Relaxed structures: Rb3KCa2Pb2

Biaxial strain was applied to Rb3KCa2Pb2 in the (100) plane. Positive strain is tensile. Indices refer to the conventional cell of the ordered crystal (Pm). The atoms and the rest of the lattice relaxed, so that the only stress is the imposed one.

Rb3KCa2Pb2 (Pm), relaxed in r2SCAN (VASP):
{"group": "Pm", "cell": {"a": 7.497, "b": 7.502, "c": 7.591, "beta": 102.05}, "sites": [["Ca", "2c", 0.4641, 0.2509, 0.8104], ["K", "1b", 0.2639, 0.5, 0.2665], ["Pb", "1a", 0.2029, 0, 0.5444], ["Pb", "1b", 0.7282, 0.5, 0.0784], ["Rb", "1a", 0.0105, 0, 0.02], ["Rb", "1a", 0.6686, 0, 0.3532], ["Rb", "1b", 0.9213, 0.5, 0.6022]]}

Rb3KCa2Pb2 (Pm), relaxed in PBEsol (GPAW):
{"group": "Pm", "cell": {"a": 7.423, "b": 7.262, "c": 7.492, "beta": 102.14}, "sites": [["Ca", "2c", 0.4639, 0.2509, 0.8107], ["K", "1b", 0.2682, 0.5, 0.2712], ["Pb", "1a", 0.1964, 0, 0.5365], ["Pb", "1b", 0.7359, 0.5, 0.0846], ["Rb", "1a", 0.0069, 0, 0.0135], ["Rb", "1a", 0.6639, 0, 0.3504], ["Rb", "1b", 0.9245, 0.5, 0.608]]}

Rb3KCa2Pb2 (Pm), relaxed in MS0 (VASP):
{"group": "Pm", "cell": {"a": 7.582, "b": 7.521, "c": 7.646, "beta": 102.21}, "sites": [["Ca", "2c", 0.4632, 0.2507, 0.8116], ["K", "1b", 0.2664, 0.5, 0.267], ["Pb", "1a", 0.2022, 0, 0.5416], ["Pb", "1b", 0.7306, 0.5, 0.0787], ["Rb", "1a", 0.0102, 0, 0.0176], ["Rb", "1a", 0.6679, 0, 0.3548], ["Rb", "1b", 0.9198, 0.5, 0.6024]]}

Rb3KCa2Pb2 (Pm), +0.5% biaxial strain in the (100) plane, relaxed in r2SCAN (VASP):
{"group": "Pm", "cell": {"a": 7.467, "b": 7.541, "c": 7.627, "beta": 102.24}, "sites": [["Ca", "2c", 0.4643, 0.251, 0.8104], ["K", "1b", 0.2636, 0.5, 0.2655], ["Pb", "1a", 0.2032, 0, 0.5451], ["Pb", "1b", 0.7279, 0.5, 0.0783], ["Rb", "1a", 0.0112, 0, 0.0207], ["Rb", "1a", 0.6685, 0, 0.3537], ["Rb", "1b", 0.9206, 0.5, 0.6014]]}

Rb3KCa2Pb2 (Pm), +0.5% biaxial strain in the (100) plane, relaxed in PBEsol (GPAW):
{"group": "Pm", "cell": {"a": 7.394, "b": 7.298, "c": 7.529, "beta": 102.3}, "sites": [["Ca", "2c", 0.4642, 0.251, 0.8106], ["K", "1b", 0.2682, 0.5, 0.2705], ["Pb", "1a", 0.1965, 0, 0.5374], ["Pb", "1b", 0.7356, 0.5, 0.0846], ["Rb", "1a", 0.0079, 0, 0.0144], ["Rb", "1a", 0.6634, 0, 0.3503], ["Rb", "1b", 0.9238, 0.5, 0.6072]]}

Rb3KCa2Pb2 (Pm), +0.5% biaxial strain in the (100) plane, relaxed in MS0 (VASP):
{"group": "Pm", "cell": {"a": 7.552, "b": 7.557, "c": 7.679, "beta": 102.35}, "sites": [["Ca", "2c", 0.4643, 0.2508, 0.8113], ["K", "1b", 0.2652, 0.5, 0.2655], ["Pb", "1a", 0.2022, 0, 0.5429], ["Pb", "1b", 0.7302, 0.5, 0.0792], ["Rb", "1a", 0.0111, 0, 0.0185], ["Rb", "1a", 0.667, 0, 0.3547], ["Rb", "1b", 0.9194, 0.5, 0.602]]}

Rb3KCa2Pb2 (Pm), +1% biaxial strain in the (100) plane, relaxed in r2SCAN (VASP):
{"group": "Pm", "cell": {"a": 7.437, "b": 7.578, "c": 7.665, "beta": 102.42}, "sites": [["Ca", "2c", 0.4647, 0.251, 0.8103], ["K", "1b", 0.2633, 0.5, 0.2641], ["Pb", "1a", 0.2033, 0, 0.5461], ["Pb", "1b", 0.7273, 0.5, 0.0784], ["Rb", "1a", 0.0123, 0, 0.0219], ["Rb", "1a", 0.6679, 0, 0.3539], ["Rb", "1b", 0.9201, 0.5, 0.6006]]}

Rb3KCa2Pb2 (Pm), +1% biaxial strain in the (100) plane, relaxed in PBEsol (GPAW):
{"group": "Pm", "cell": {"a": 7.366, "b": 7.334, "c": 7.567, "beta": 102.45}, "sites": [["Ca", "2c", 0.4644, 0.251, 0.8105], ["K", "1b", 0.2682, 0.5, 0.2698], ["Pb", "1a", 0.1966, 0, 0.5383], ["Pb", "1b", 0.7352, 0.5, 0.0844], ["Rb", "1a", 0.0088, 0, 0.0153], ["Rb", "1a", 0.6628, 0, 0.3503], ["Rb", "1b", 0.9232, 0.5, 0.6064]]}

Rb3KCa2Pb2 (Pm), +1% biaxial strain in the (100) plane, relaxed in MS0 (VASP):
{"group": "Pm", "cell": {"a": 7.515, "b": 7.595, "c": 7.717, "beta": 102.53}, "sites": [["Ca", "2c", 0.4656, 0.251, 0.8113], ["K", "1b", 0.2639, 0.5, 0.2634], ["Pb", "1a", 0.2019, 0, 0.5448], ["Pb", "1b", 0.7297, 0.5, 0.0798], ["Rb", "1a", 0.0123, 0, 0.0197], ["Rb", "1a", 0.6656, 0, 0.3542], ["Rb", "1b", 0.919, 0.5, 0.6011]]}

Rb3KCa2Pb2 (Pm), +1.5% biaxial strain in the (100) plane, relaxed in r2SCAN (VASP):
{"group": "Pm", "cell": {"a": 7.409, "b": 7.616, "c": 7.703, "beta": 102.59}, "sites": [["Ca", "2c", 0.4651, 0.251, 0.8103], ["K", "1b", 0.2631, 0.5, 0.2628], ["Pb", "1a", 0.2035, 0, 0.547], ["Pb", "1b", 0.7267, 0.5, 0.0784], ["Rb", "1a", 0.0133, 0, 0.0229], ["Rb", "1a", 0.6674, 0, 0.3541], ["Rb", "1b", 0.9195, 0.5, 0.5998]]}

Rb3KCa2Pb2 (Pm), +1.5% biaxial strain in the (100) plane, relaxed in PBEsol (GPAW):
{"group": "Pm", "cell": {"a": 7.339, "b": 7.371, "c": 7.604, "beta": 102.59}, "sites": [["Ca", "2c", 0.4647, 0.251, 0.8104], ["K", "1b", 0.2682, 0.5, 0.269], ["Pb", "1a", 0.1967, 0, 0.5392], ["Pb", "1b", 0.7348, 0.5, 0.0842], ["Rb", "1a", 0.0097, 0, 0.0163], ["Rb", "1a", 0.6623, 0, 0.3504], ["Rb", "1b", 0.9225, 0.5, 0.6056]]}

Rb3KCa2Pb2 (Pm), +1.5% biaxial strain in the (100) plane, relaxed in MS0 (VASP):
{"group": "Pm", "cell": {"a": 7.485, "b": 7.632, "c": 7.756, "beta": 102.7}, "sites": [["Ca", "2c", 0.4663, 0.2511, 0.8111], ["K", "1b", 0.2632, 0.5, 0.2615], ["Pb", "1a", 0.2015, 0, 0.5466], ["Pb", "1b", 0.7294, 0.5, 0.0801], ["Rb", "1a", 0.0135, 0, 0.0208], ["Rb", "1a", 0.6646, 0, 0.3542], ["Rb", "1b", 0.9187, 0.5, 0.6002]]}

Rb3KCa2Pb2 (Pm), +1.5% biaxial strain in the (100) plane, other dimensions held, relaxed in r2SCAN (VASP):
{"group": "Pm", "cell": {"a": 7.5, "b": 7.616, "c": 7.703, "beta": 102.24}, "sites": [["Ca", "2c", 0.4647, 0.2509, 0.8101], ["K", "1b", 0.2641, 0.5, 0.2638], ["Pb", "1a", 0.2045, 0, 0.548], ["Pb", "1b", 0.7249, 0.5, 0.0768], ["Rb", "1a", 0.0126, 0, 0.0221], ["Rb", "1a", 0.6676, 0, 0.354], ["Rb", "1b", 0.9204, 0.5, 0.6005]]}

Rb3KCa2Pb2 (Pm), +1.5% biaxial strain in the (100) plane, other dimensions held, relaxed in PBEsol (GPAW):
{"group": "Pm", "cell": {"a": 7.428, "b": 7.371, "c": 7.604, "beta": 102.32}, "sites": [["Ca", "2c", 0.4644, 0.2509, 0.8104], ["K", "1b", 0.2684, 0.5, 0.2695], ["Pb", "1a", 0.1981, 0, 0.5401], ["Pb", "1b", 0.7331, 0.5, 0.0826], ["Rb", "1a", 0.0088, 0, 0.0156], ["Rb", "1a", 0.6631, 0, 0.3507], ["Rb", "1b", 0.9234, 0.5, 0.6062]]}

Rb3KCa2Pb2 (Pm), +1.5% biaxial strain in the (100) plane, other dimensions held, relaxed in MS0 (VASP):
{"group": "Pm", "cell": {"a": 7.585, "b": 7.632, "c": 7.755, "beta": 102.36}, "sites": [["Ca", "2c", 0.464, 0.2511, 0.8115], ["K", "1b", 0.2662, 0.5, 0.2642], ["Pb", "1a", 0.2039, 0, 0.546], ["Pb", "1b", 0.7283, 0.5, 0.0767], ["Rb", "1a", 0.0118, 0, 0.0195], ["Rb", "1a", 0.6667, 0, 0.3554], ["Rb", "1b", 0.9188, 0.5, 0.6006]]}
